Relaxed structures: Rb2In2As2O

In Rb2In2As2O, a fraction x of the Rb atoms was replaced by K. Every composition used one cell of 7 atoms with 2 of these sites, and the atoms and the lattice relaxed.

KRbIn2As2O (Cm), relaxed in PBEsol:
{"group": "Cm", "cell": {"a": 12.95, "b": 4.248, "c": 7.844, "beta": 121.45}, "sites": [["As", "2a", 0.1894, 0, 0.7301], ["As", "2a", 0.3118, 0.5, 0.2717], ["In", "2a", 0.1797, 0, 0.0701], ["In", "2a", 0.321, 0.5, 0.9293], ["K", "2a", 0.4466, 0, 0.7046], ["O", "2a", 0.4978, 0.5, 0.9866], ["Rb", "2a", 0.0536, 0.5, 0.3076]]}

KRbIn2As2O (Cm), relaxed in r2SCAN:
{"group": "Cm", "cell": {"a": 13.0, "b": 4.277, "c": 7.911, "beta": 121.1}, "sites": [["As", "2a", 0.1925, 0, 0.735], ["As", "2a", 0.3086, 0.5, 0.2663], ["In", "2a", 0.1784, 0, 0.0691], ["In", "2a", 0.3221, 0.5, 0.9296], ["K", "2a", 0.4471, 0, 0.7019], ["O", "2a", 0.498, 0.5, 0.9873], ["Rb", "2a", 0.0532, 0.5, 0.3109]]}

K2In2As2O (C2/m), relaxed in PBEsol:
{"group": "C2/m", "cell": {"a": 12.911, "b": 4.222, "c": 7.665, "beta": 121.65}, "sites": [["As", "4i", 0.1862, 0, 0.7205], ["In", "4i", 0.1803, 0, 0.073], ["K", "4i", 0.0532, 0.5, 0.298], ["O", "2a", 0, 0, 0]]}

K2In2As2O (C2/m), relaxed in r2SCAN:
{"group": "C2/m", "cell": {"a": 12.954, "b": 4.249, "c": 7.715, "beta": 121.29}, "sites": [["As", "4i", 0.1894, 0, 0.7251], ["In", "4i", 0.1792, 0, 0.0725], ["K", "4i", 0.0526, 0.5, 0.301], ["O", "2a", 0, 0, 0]]}
